Monoclinic Sb4AlN3As2 from first principles

Sb4AlN3As2 was modelled from In4AlN3P2 (Cm; itself made from InN by substitution) by replacing P by As, then replacing In by Sb.

r2SCAN: meta-GGA DFT (our DFT code), gave the structure
PBEsol: plane-wave DFT (our DFT code), relaxed for itself
PET-OMAD-S: machine-learned potential, relaxed for itself

Computing times, on virtual CPUs of a shared AMD EPYC server
Method | k-points | One run
r2SCAN (our DFT code) | 9×9×9 | 3.4 min on 2 CPUs
r2SCAN (VASP) | 9×9×9 | not given
PBEsol (our DFT code) | 9×9×9 | 2.1 min on 2 CPUs
HLE17 (VASP) | 9×9×9 | not given
r2SCAN+SOC (our DFT code) | 9×9×9 | 3 min on 8 CPUs
HSE06 (our DFT code) | 9×9×9 | 1.9 min on 16 CPUs
PET-OMAD-S | n/a | under 1 s on 1 CPU
One run is the wall time to compute the 10-atom cell from scratch, at fixed geometry with those k-points, plus any analysis of its bands, orbitals and charges, which differs between methods.

The cell's proportions changed by 48% as it relaxed. A machine-learned potential finds that this structure, once disturbed, distorts and gains at least 23 meV per atom. The density of states is a broadened average over interpolated bands, and can be 20% or more from the value at the Fermi level itself.

The crystal is monoclinic (Cm). Its primitive cell in fractional coordinates:
a, b, c = 3.245, 7.07, 9.763 Å; α, β, γ = 94.18°, 99.57°, 103.27°
N 0.5431 0.9478 0.1385
N 0.7887 0.6294 0.9479
N 0.0435 0.3223 0.7648
Al 0.2108 0.5816 0.8399
As 0.2347 0.8114 0.658
As 0.4057 0.5008 0.3106
Sb 0.9743 0.945 0.0037
Sb 0.4278 0.2085 0.6472
Sb 0.617 0.8889 0.3451
Sb 0.7544 0.4143 0.0944

Formation energy (eV/atom): r2SCAN gives 0.121, PBEsol gives 0.127, PET-OMAD-S gives 0.129
Volume per atom (Å³): r2SCAN gives 21.35, PBEsol gives 20.19, PET-OMAD-S gives 20.47
Density of states at E_F (states/eV per atom): r2SCAN gives 0.12, PBEsol gives 0.18

It has no band gap in r2SCAN, and the states at the Fermi level are mainly Sb p and As p. It has none in HSE06 either.

At 0 K, PET-OMAD-S finds a vibration that is very soft or unstable. In r2SCAN it is unstable against its elements.